Relaxed structures: Pd3Au4

In Pd3Au4, every Au atom was replaced by Ni, Cu, Cd or Hg. Each began in the structure of Pd3Au4, and the atoms and the lattice relaxed within its symmetry.

Pd3Cu4 (Immm), held on the lattice of Pd3Au4, relaxed in PBEsol (VASP):
{"group": "Immm", "cell": {"a": 2.833, "b": 3.947, "c": 19.865}, "sites": [["Cu", "4i", 0, 0, 0.2856], ["Cu", "4i", 0, 0, 0.4274], ["Pd", "2a", 0, 0, 0], ["Pd", "4i", 0, 0, 0.1463]]}
